Crystal record: Nb2Fe (I4/mmm)

Nb2Fe was built from Nb2Fe (I4/mcm) by relaxing it anew from a structure of space group I4/mmm.

Method
VASP relaxed the cell in r2SCAN, with PBE PAW potentials (Fe, Nb_sv), a 450 eV cutoff, Gaussian smearing of 0.1 eV. That geometry also served for the hybrid HSE06 (VASP) and AM05+SOC (VASP). A copy was also relaxed with PBEsol (VASP).

Computing times, on virtual CPUs of a shared Intel Xeon server
Method | k-points | One run
r2SCAN (VASP) | 11×11×11 | not given
r2SCAN (GPAW) | 11×11×11 | 4.7 min on 8 CPUs
PBEsol (VASP) | 11×11×11 | not given
AM05+SOC (VASP) | 11×11×11 | not given
SCAN (GPAW) | 11×11×11 | 7.6 min on 4 CPUs
r2SCAN-L (VASP) | 11×11×11 | not given
HSE06 (VASP) | 10×10×10 | not given
RPA@PBEsol (VASP) | n/a | not given
PBEsol+DMFT (w2dynamics) | 18×18×18 | not given
One run is the wall time to compute the 3-atom cell from scratch, at fixed geometry with those k-points, plus any analysis of its bands, orbitals and charges, which differs between methods. HSE06 (VASP) takes its exact exchange from every second k-point along each axis. The RPA's time for a cell covers about twenty starts of its program, on the primitive cell and several k-meshes, which count as one run. DMFT's k-points and times are for primitive cells, which can have fewer atoms, and one run covers its bands and all the iterations of its loop.

r2SCAN tends to overstate a metal's moments. The Fermi velocity is from interpolated bands, which at times puts it 10 to 20% too low. HSE06 tends to make a metal's bands too wide and its moments too large, so a GGA is often nearer to measurement. The density of states is a broadened average over interpolated bands, and can be 20% or more from the value at the Fermi level itself. Bulk Nb2Fe (I4/mmm) was computed with parallel spins. At its relaxed geometry under PBEsol, the lower of two antiparallel starts ends within 15 meV per magnetic atom, so the true order is left open. That test may not hold for r2SCAN, which finds much larger moments.

Structure
Tetragonal, I4/mmm (No. 139), with a = 3.127 Å, c = 9.804 Å
Fe 2a (0, 0, 0)
Nb 4e (0, 0, 0.344)

Properties
Property | r2SCAN | HSE06 | PBEsol | AM05+SOC
Formation energy (eV/atom) | 0.058 | n/a | −0.006 | n/a
Spin moment per atom (μB) | 0.28 | 0.26 | 0.23 | 0.25
Volume per atom (Å³) | 15.97 | n/a | 15.19 | n/a
Density of states at E_F (states/eV per atom) | 0.68 | 0.40 | 0.86 | 0.88
Mean Fermi velocity (10⁵ m/s) | 4.2 | n/a | 3.8 | n/a

It has no band gap in r2SCAN, and the states at the Fermi level are mainly Nb d and Fe d. It has none in HSE06 either. Dynamical mean-field theory (PBEsol+DMFT in w2dynamics; U = 6.6 eV and J = 0.82 eV on Fe d; U = 3 eV and J = 0.48 eV on Nb d) describes the paramagnet at 600 K. Such results depend on U and J. The paramagnet is a metal whose quasiparticles are damped, so its mass enhancement is rough. It has a mass enhancement of 1.9 and unscreened d moments of up to 0.8 μB.

Stability
At 0 K, the machine-learned potential PET-OMat-S finds no imaginary vibration in a supercell of 24 atoms. In r2SCAN it is unstable against its elements. The RPA's numerical error is about 5 meV per atom in a crystal with a clear gap and 15 in one without (40 in a magnetic metal), or at times three times that, so it doesn't resolve smaller differences. Its formation energies count from magnetic elements whose own energies can be 0.1 to 0.2 eV per atom off. In RPA@PBEsol (VASP), at the r2SCAN geometry and so with some strain energy, this crystal's formation energy from the elements is 0.023 eV/atom, and another structure, of space group I4/mcm, lies 44 meV/atom lower.